Relaxed structures: Y3RuNi2

In Y3RuNi2, every Ru atom was replaced by Fe or Pt. Each began in the structure of Y3RuNi2, and the atoms and the lattice relaxed within its symmetry.

Y3RuNi2 (P4/mmm), relaxed in optPBE-vdW (VASP):
{"group": "P4/mmm", "cell": {"a": 3.397, "c": 10.209}, "sites": [["Ni", "2h", 0.5, 0.5, 0.1629], ["Ru", "1d", 0.5, 0.5, 0.5], ["Y", "1a", 0, 0, 0], ["Y", "2g", 0, 0, 0.3344]]}

Y3FeNi2 (P4/mmm), relaxed in PBEsol (our DFT code):
{"group": "P4/mmm", "cell": {"a": 3.307, "c": 9.967}, "sites": [["Fe", "1d", 0.5, 0.5, 0.5], ["Ni", "2h", 0.5, 0.5, 0.1656], ["Y", "1a", 0, 0, 0], ["Y", "2g", 0, 0, 0.3381]]}

Y3FeNi2 (P4/mmm), relaxed in optPBE-vdW (VASP):
{"group": "P4/mmm", "cell": {"a": 3.367, "c": 10.133}, "sites": [["Fe", "1d", 0.5, 0.5, 0.5], ["Ni", "2h", 0.5, 0.5, 0.1651], ["Y", "1a", 0, 0, 0], ["Y", "2g", 0, 0, 0.3385]]}

Y3FeNi2 (P4/mmm), relaxed in HSE06 (our DFT code):
{"group": "P4/mmm", "cell": {"a": 3.405, "c": 9.85}, "sites": [["Fe", "1d", 0.5, 0.5, 0.5], ["Ni", "2h", 0.5, 0.5, 0.161], ["Y", "1a", 0, 0, 0], ["Y", "2g", 0, 0, 0.3367]]}

Y3PtNi2 (P4/mmm), relaxed in PBEsol (our DFT code):
{"group": "P4/mmm", "cell": {"a": 3.371, "c": 10.166}, "sites": [["Ni", "2h", 0.5, 0.5, 0.1635], ["Pt", "1d", 0.5, 0.5, 0.5], ["Y", "1a", 0, 0, 0], ["Y", "2g", 0, 0, 0.3277]]}

Y3PtNi2 (P4/mmm), relaxed in optPBE-vdW (VASP):
{"group": "P4/mmm", "cell": {"a": 3.429, "c": 10.321}, "sites": [["Ni", "2h", 0.5, 0.5, 0.1636], ["Pt", "1d", 0.5, 0.5, 0.5], ["Y", "1a", 0, 0, 0], ["Y", "2g", 0, 0, 0.328]]}

Y3PtNi2 (P4/mmm), relaxed in r2SCAN+rVV10 (our DFT code):
{"group": "P4/mmm", "cell": {"a": 3.389, "c": 10.235}, "sites": [["Ni", "2h", 0.5, 0.5, 0.1637], ["Pt", "1d", 0.5, 0.5, 0.5], ["Y", "1a", 0, 0, 0], ["Y", "2g", 0, 0, 0.3281]]}

Y3PtNi2 (P4/mmm), relaxed in HSE06 (our DFT code):
{"group": "P4/mmm", "cell": {"a": 3.418, "c": 10.231}, "sites": [["Ni", "2h", 0.5, 0.5, 0.1639], ["Pt", "1d", 0.5, 0.5, 0.5], ["Y", "1a", 0, 0, 0], ["Y", "2g", 0, 0, 0.3292]]}
